Crystal record: Mg2AlVO6 (R3)

This crystal was built from Mg2InVO6 (R3; itself made from MnGeO3 by substitution) by replacing In by Al.

Method
PBEsol: plane-wave DFT (VASP), gave the structure
G0W0@HSE06: many-body GW (VASP), at the PBEsol geometry
SevenNet-l3i5: machine-learned potential, relaxed for itself

Computing times, on virtual CPUs of a shared AMD EPYC server
Method | k-points | One run
PBEsol (VASP) | 6×6×6 | not given
r2SCAN (VASP) | 6×6×6 | not given
TM (VASP) | 6×6×6 | not given
DSH (VASP) | 4×4×4 | not given
HSE06 (VASP) | 3×3×3 | not given
G0W0@HSE06 (VASP) | 2×2×2 | not given
evGW0@r2SCAN (VASP) | 2×2×2 | not given
SevenNet-l3i5 | n/a | 1.3 s on 1 CPU
PBEsol+DMFT (w2dynamics) | 8×8×8 | 14 min on 8 CPUs
One run is the wall time to compute the 10-atom cell from scratch, at fixed geometry with those k-points, plus any analysis of its bands, orbitals and charges, which differs between methods. One run of DSH (VASP) leaves out the run for its permittivity. Semilocal runs correct the energies, forces and stresses of HSE06 (VASP) for a coarse k-mesh, and a single run's time leaves them out. DMFT's k-points and times are for primitive cells, which can have fewer atoms, and one run covers its bands and all the iterations of its loop.

The G0W0@HSE06 gap is rough, as its basis and k-mesh aren't fully converged.

Structure
The crystal is trigonal (R3). Its primitive cell in extended XYZ format, in Å:
10
Lattice="2.4682 1.425 4.5549 -2.4682 1.425 4.5549 0 -2.8501 4.5549" pbc="T T T"
O 1.817 0.085 7.912
O -0.982 1.53 7.912
O -0.834 -1.616 7.912
O -1.832 -0.047 5.787
O 0.957 -1.563 5.787
O 0.875 1.61 5.787
Mg 0 0 8.725
Mg 0 0 4.818
V 0 0 2.029
Al 0 0 11.656

Properties
Property | Method and value
Band gap (eV) | PBEsol gives 2.09, G0W0@HSE06 gives 4.39
Formation energy (eV/atom) | PBEsol gives −2.760
Volume per atom (Å³) | PBEsol gives 9.61, SevenNet-l3i5 gives 10.03
Mean static permittivity | PBEsol gives 17.2
Bulk modulus (GPa) | PBEsol gives 172, SevenNet-l3i5 gives 154
Harmonic-mean hole mass (m_e) | PBEsol gives 1.34

In PBEsol the gap is nearly direct; the valence edge is mainly O p; the conduction edge is mainly V d. The self-consistent evGW0@r2SCAN in the program VASP gives a band gap of 4.65 eV. Dynamical mean-field theory (PBEsol+DMFT in w2dynamics; U = 5.8 eV and J = 0.64 eV on V d; a static U of 8 eV on O p) describes the paramagnet at 600 K. Such results depend on U and J, and a gap is typically 0.6 eV off. The paramagnet is an insulator, whose states are 3% V d just below the gap and 78% just above. It has a gap of about 2.7 eV and no large unscreened d moment.

Stability
At 0 K, PBEsol finds no imaginary vibration at the zone centre.